Relaxed structures: AuAg

One point defect at a time was put into AuAg: Ag vacancy; He interstitial. The perfect cell has 36 atoms. Its lattice was held, and the atoms relaxed.

A neutral Ag vacancy in AuAg (P-3m1), 36-atom cell, relaxed in r2SCAN:
{"group": "R3m", "cell": {"a": 8.638, "c": 29.06}, "sites": [["Ag", "3a", 0, 0, 0.4035], ["Ag", "3a", 0, 0, 0.7373], ["Ag", "9b", 0.1099, 0.555, 0.4853], ["Ag", "9b", 0.1104, 0.2209, 0.1509], ["Ag", "9b", 0.1108, 0.5554, 0.1515], ["Ag", "18c", 0.0048, 0.3381, 0.7369], ["Au", "3a", 0, 0, 0.2338], ["Au", "3a", 0, 0, 0.5684], ["Au", "3a", 0, 0, 0.9017], ["Au", "9b", 0.1099, 0.2197, 0.9887], ["Au", "9b", 0.11, 0.555, 0.321], ["Au", "9b", 0.111, 0.5555, 0.9876], ["Au", "18c", 0.0001, 0.3334, 0.2348]]}

A neutral Ag vacancy in AuAg (P-3m1), 36-atom cell, relaxed in PBEsol:
{"group": "R3m", "cell": {"a": 8.557, "c": 28.642}, "sites": [["Ag", "3a", 0, 0, 0.263], ["Ag", "3a", 0, 0, 0.5966], ["Ag", "9b", 0.2209, 0.1105, 0.8489], ["Ag", "9b", 0.2218, 0.4436, 0.8478], ["Ag", "9b", 0.2221, 0.4441, 0.1817], ["Ag", "18c", 0.0043, 0.3376, 0.5965], ["Au", "3a", 0, 0, 0.0979], ["Au", "3a", 0, 0, 0.4313], ["Au", "3a", 0, 0, 0.7659], ["Au", "9b", 0.2199, 0.1099, 0.0117], ["Au", "9b", 0.2217, 0.4434, 0.0127], ["Au", "9b", 0.2222, 0.4444, 0.346], ["Au", "18c", 0, 0.3334, 0.0983]]}

A neutral He interstitial in AuAg (P-3m1), 36-atom cell, relaxed in r2SCAN:
37
Lattice="8.6384 0 0 4.3192 -7.4811 0 -4.3192 2.4937 -9.6866" pbc="T T T"
Ag -1.464 -0.817 -8.553
Ag 4.267 -0.817 -8.553
Ag -2.918 1.701 -8.553
Ag 5.72 -3.299 -8.531
Ag -0.042 1.683 -8.531
Ag 2.844 1.683 -8.531
Ag -0.175 -3.383 -8.401
Ag 2.977 -3.381 -8.403
Ag 1.402 -0.651 -8.401
Au 1.401 -4.145 -6.14
Au 4.302 -4.146 -6.053
Au 7.138 -4.146 -6.052
Au -0.048 -1.635 -6.141
Au 2.851 -1.634 -6.14
Au 5.72 -1.633 -6.132
Au -1.485 0.85 -6.132
Au 4.287 0.85 -6.132
Au 1.401 0.879 -6.052
Au 2.818 -3.29 -3.699
Au 8.621 -3.29 -3.698
Au 1.401 -0.833 -3.698
Au 4.271 -5.802 -3.61
Au 7.169 -5.802 -3.61
Au 10.039 -5.803 -3.618
Au 5.72 -3.291 -3.61
Au 4.287 -0.805 -3.618
Au 7.153 -0.805 -3.619
Ag 4.143 -4.055 -1.351
Ag 5.72 -6.785 -1.348
Ag 7.296 -4.055 -1.348
Ag 8.585 -6.619 -1.198
Ag 11.493 -6.619 -1.198
Ag 10.039 -4.138 -1.22
Ag 5.72 -1.657 -1.198
Ag 2.844 -1.638 -1.22
Ag 8.596 -1.638 -1.22
He 5.717 -4.963 -0.032

A neutral He interstitial in AuAg (P-3m1), 36-atom cell, relaxed in PBEsol:
37
Lattice="8.5572 0 0 4.2786 -7.4108 0 -4.2786 2.4703 -9.5475" pbc="T T T"
Ag 5.666 -3.268 -8.404
Ag -1.456 -0.806 -8.42
Ag 4.231 -0.806 -8.42
Ag -2.891 1.679 -8.42
Ag -0.041 1.667 -8.404
Ag 2.817 1.668 -8.404
Ag -0.164 -3.344 -8.294
Ag 2.94 -3.344 -8.294
Ag 1.388 -0.656 -8.294
Au 1.388 -4.103 -6.045
Au 4.259 -4.106 -5.97
Au 7.073 -4.106 -5.97
Au -0.046 -1.62 -6.045
Au 2.821 -1.62 -6.045
Au 5.666 -1.619 -6.032
Au -1.469 0.843 -6.032
Au 4.244 0.843 -6.033
Au 1.388 0.868 -5.97
Au 4.233 -5.746 -3.565
Au 7.1 -5.746 -3.565
Au 9.945 -5.747 -3.578
Au 2.795 -3.26 -3.641
Au 5.666 -3.263 -3.565
Au 8.538 -3.26 -3.641
Au 1.388 -0.823 -3.641
Au 4.245 -0.799 -3.578
Au 7.088 -0.799 -3.578
Ag 5.667 -6.712 -1.317
Ag 4.113 -4.021 -1.317
Ag 7.22 -4.022 -1.317
Ag 8.51 -6.56 -1.191
Ag 11.38 -6.56 -1.191
Ag 9.945 -4.098 -1.206
Ag 2.817 -1.623 -1.206
Ag 5.666 -1.635 -1.191
Ag 8.516 -1.623 -1.206
He 5.666 -4.918 -0.037
